Relaxed structures: LiYF4

In LiYF4, a fraction x of the Y atoms was replaced by Lu. Every composition used one cell of 12 atoms with 2 of these sites, and the atoms and the lattice relaxed.

LiYF4 (I41/a), relaxed in PBEsol (VASP):
{"group": "I4_1/a", "origin": 2, "cell": {"a": 5.157, "c": 10.661}, "sites": [["F", "16f", 0.1654, 0.0315, 0.2937], ["Li", "4b", 0, 0.25, 0.625], ["Y", "4a", 0, 0.25, 0.125]]}

LiYF4 (I41/a), relaxed in WC (SIESTA):
{"group": "I4_1/a", "origin": 2, "cell": {"a": 5.186, "c": 10.691}, "sites": [["F", "16f", 0.1681, 0.4685, 0.2924], ["Li", "4b", 0, 0.25, 0.625], ["Y", "4a", 0, 0.25, 0.125]]}

Li2YLuF8 (I-4), relaxed in WC (SIESTA):
{"group": "I-4", "cell": {"a": 5.166, "c": 10.594}, "sites": [["F", "8g", 0.1665, 0.7174, 0.5837], ["F", "8g", 0.172, 0.218, 0.1684], ["Li", "2b", 0, 0, 0.5], ["Li", "2c", 0, 0.5, 0.25], ["Lu", "2d", 0, 0.5, 0.75], ["Y", "2a", 0, 0, 0]]}

LiLuF4 (I41/a), relaxed in WC (SIESTA):
{"group": "I4_1/a", "origin": 2, "cell": {"a": 5.142, "c": 10.502}, "sites": [["F", "16f", 0.1703, 0.467, 0.2921], ["Li", "4b", 0, 0.25, 0.625], ["Lu", "4a", 0, 0.25, 0.125]]}
